Relaxed structures: CsPbBr3

A uniaxial stress strained CsPbBr3 along [100]. Positive strain is tensile. The atoms and the rest of the lattice relaxed, so that the only stress is the imposed one.

CsPbBr3 (Pnma), -1% uniaxial strain along [100], relaxed in r2SCAN (VASP):
{"group": "Pnma", "cell": {"a": 9.75, "b": 4.627, "c": 16.992}, "sites": [["Br", "4c", 0.0288, 0.25, 0.8875], ["Br", "4c", 0.1642, 0.25, 0.4993], ["Br", "4c", 0.1982, 0.75, 0.7107], ["Cs", "4c", 0.0887, 0.75, 0.3284], ["Pb", "4c", 0.1634, 0.25, 0.0619]]}

CsPbBr3 (Pnma), -1% uniaxial strain along [100], relaxed in PBEsol (VASP):
{"group": "Pnma", "cell": {"a": 9.588, "b": 4.564, "c": 16.727}, "sites": [["Br", "4c", 0.0306, 0.25, 0.8877], ["Br", "4c", 0.1612, 0.25, 0.4991], ["Br", "4c", 0.1972, 0.75, 0.7127], ["Cs", "4c", 0.0875, 0.75, 0.3278], ["Pb", "4c", 0.1639, 0.25, 0.0615]]}

CsPbBr3 (Pnma), +1% uniaxial strain along [100], relaxed in r2SCAN (VASP):
{"group": "Pnma", "cell": {"a": 9.947, "b": 4.594, "c": 16.895}, "sites": [["Br", "4c", 0.0272, 0.25, 0.8878], ["Br", "4c", 0.1646, 0.25, 0.4991], ["Br", "4c", 0.2001, 0.75, 0.7113], ["Cs", "4c", 0.0857, 0.75, 0.3282], ["Pb", "4c", 0.1635, 0.25, 0.0617]]}

CsPbBr3 (Pnma), +1% uniaxial strain along [100], relaxed in PBEsol (VASP):
{"group": "Pnma", "cell": {"a": 9.782, "b": 4.53, "c": 16.631}, "sites": [["Br", "4c", 0.0288, 0.25, 0.8879], ["Br", "4c", 0.1618, 0.25, 0.4988], ["Br", "4c", 0.199, 0.75, 0.7132], ["Cs", "4c", 0.0847, 0.75, 0.3276], ["Pb", "4c", 0.1639, 0.25, 0.0614]]}

CsPbBr3 (Pnma), +2% uniaxial strain along [100], relaxed in r2SCAN (VASP):
{"group": "Pnma", "cell": {"a": 10.045, "b": 4.579, "c": 16.847}, "sites": [["Br", "4c", 0.026, 0.25, 0.8879], ["Br", "4c", 0.1648, 0.25, 0.4989], ["Br", "4c", 0.2015, 0.75, 0.7116], ["Cs", "4c", 0.0836, 0.75, 0.328], ["Pb", "4c", 0.1637, 0.25, 0.0616]]}

CsPbBr3 (Pnma), +2% uniaxial strain along [100], relaxed in PBEsol (VASP):
{"group": "Pnma", "cell": {"a": 9.879, "b": 4.516, "c": 16.578}, "sites": [["Br", "4c", 0.0274, 0.25, 0.888], ["Br", "4c", 0.1619, 0.25, 0.4985], ["Br", "4c", 0.2005, 0.75, 0.7137], ["Cs", "4c", 0.0823, 0.75, 0.3272], ["Pb", "4c", 0.1642, 0.25, 0.0612]]}

CsPbBr3 (Pnma), +2% uniaxial strain along [100], other dimensions held, relaxed in r2SCAN (VASP):
{"group": "Pnma", "cell": {"a": 10.045, "b": 4.61, "c": 16.945}, "sites": [["Br", "4c", 0.025, 0.25, 0.8887], ["Br", "4c", 0.1654, 0.25, 0.499], ["Br", "4c", 0.2016, 0.75, 0.7109], ["Cs", "4c", 0.0841, 0.75, 0.3279], ["Pb", "4c", 0.1641, 0.25, 0.0614]]}

CsPbBr3 (Pnma), +2% uniaxial strain along [100], other dimensions held, relaxed in PBEsol (VASP):
{"group": "Pnma", "cell": {"a": 9.879, "b": 4.546, "c": 16.679}, "sites": [["Br", "4c", 0.0264, 0.25, 0.8889], ["Br", "4c", 0.1626, 0.25, 0.4986], ["Br", "4c", 0.2008, 0.75, 0.713], ["Cs", "4c", 0.0824, 0.75, 0.3271], ["Pb", "4c", 0.1646, 0.25, 0.061]]}
